Relaxed structures: Ba4Ag2N

The outermost plane of Ba on both faces of a (010) film of Ba4Ag2N was replaced by Ca, Sr or Pb. The film has 21 atoms in its cell. They relaxed, at the in-plane lattice that an earlier step gave it.

A (010) film of Ba4Ag2N, about 12 Å thick (on the ordered crystal's own axes), relaxed in PBEsol:
21
Lattice="9.3121 -0.001 0 -2.3422 7.3008 0 0 0 24.3241" pbc="T T F"
Ba 5.778 3.564 6.581
N 5.802 5.303 8.182
Ba -1.516 6.746 8.394
Ba 3.72 6.638 8.562
Ag 3.672 1.78 8.726
Ag 7.962 1.989 8.748
Ba 1.208 3.561 10.243
Ba 5.781 3.892 10.247
Ba 3.242 0.649 12.162
Ba 8.41 0.79 12.162
N 1.22 2.054 12.162
Ag -1.16 5.368 12.162
Ag 3.483 5.582 12.162
Ba 1.208 3.561 14.081
Ba 5.781 3.892 14.077
Ag 3.672 1.78 15.598
Ag 7.962 1.989 15.576
Ba 3.72 6.638 15.762
Ba -1.516 6.746 15.93
N 5.802 5.303 16.142
Ba 5.778 3.564 17.743

A (010) film of Ba4Ag2N, about 12 Å thick (on the ordered crystal's own axes), with Ca for the outermost Ba, relaxed in PBEsol:
21
Lattice="9.3121 -0.001 0 -2.3422 7.3008 0 0 0 24.1645" pbc="T T F"
Ca 5.817 3.564 6.831
N 5.803 5.3 8.125
Ba -1.538 6.742 8.196
Ba 3.713 6.626 8.349
Ag 3.75 1.817 8.605
Ag 7.894 1.983 8.651
Ba 1.199 3.526 10.136
Ba 5.775 3.926 10.202
Ba 3.236 0.655 12.082
Ba 8.418 0.773 12.082
N 1.214 2.063 12.082
Ag -1.122 5.352 12.082
Ag 3.437 5.575 12.082
Ba 1.199 3.526 14.028
Ba 5.775 3.926 13.963
Ag 7.894 1.983 15.514
Ag 3.75 1.817 15.56
Ba 3.713 6.626 15.815
N 5.803 5.3 16.04
Ba -1.538 6.742 15.968
Ca 5.817 3.564 17.333

A (010) film of Ba4Ag2N, about 12 Å thick (on the ordered crystal's own axes), with Sr for the outermost Ba, relaxed in PBEsol:
21
Lattice="9.3121 -0.001 0 -2.3422 7.3008 0 0 0 24.1645" pbc="T T F"
Sr 5.797 3.547 6.654
N 5.805 5.326 8.143
Ba -1.529 6.754 8.215
Ba 3.713 6.629 8.399
Ag 3.711 1.792 8.64
Ag 7.925 1.98 8.664
Ba 1.201 3.539 10.143
Ba 5.782 3.916 10.182
Ba 3.238 0.658 12.082
Ba 8.423 0.772 12.082
N 1.215 2.065 12.082
Ag -1.124 5.355 12.082
Ag 3.447 5.573 12.082
Ba 1.201 3.539 14.021
Ba 5.782 3.916 13.982
Ag 3.711 1.792 15.525
Ag 7.925 1.98 15.5
Ba 3.713 6.629 15.765
Ba -1.529 6.754 15.949
N 5.805 5.326 16.022
Sr 5.797 3.547 17.51

A (010) film of Ba4Ag2N, about 12 Å thick (on the ordered crystal's own axes), with Pb for the outermost Ba, relaxed in PBEsol:
21
Lattice="9.3121 -0.001 0 -2.3422 7.3008 0 0 0 24.1645" pbc="T T F"
Pb 5.696 3.558 6.959
Ba 3.722 6.582 8.157
Ba -1.511 6.694 8.158
N 5.815 5.376 8.362
Ag 7.782 2.054 8.532
Ag 3.882 1.869 8.603
Ba 1.2 3.464 10.118
Ba 5.809 3.909 10.317
Ba 3.259 0.687 12.082
Ba 8.415 0.736 12.082
N 1.194 2.045 12.082
Ag -1.029 5.36 12.082
Ag 3.379 5.548 12.082
Ba 5.809 3.909 13.848
Ba 1.2 3.464 14.047
Ag 3.882 1.869 15.561
Ag 7.782 2.054 15.632
N 5.815 5.376 15.802
Ba 3.722 6.582 16.007
Ba -1.511 6.694 16.006
Pb 5.696 3.558 17.205
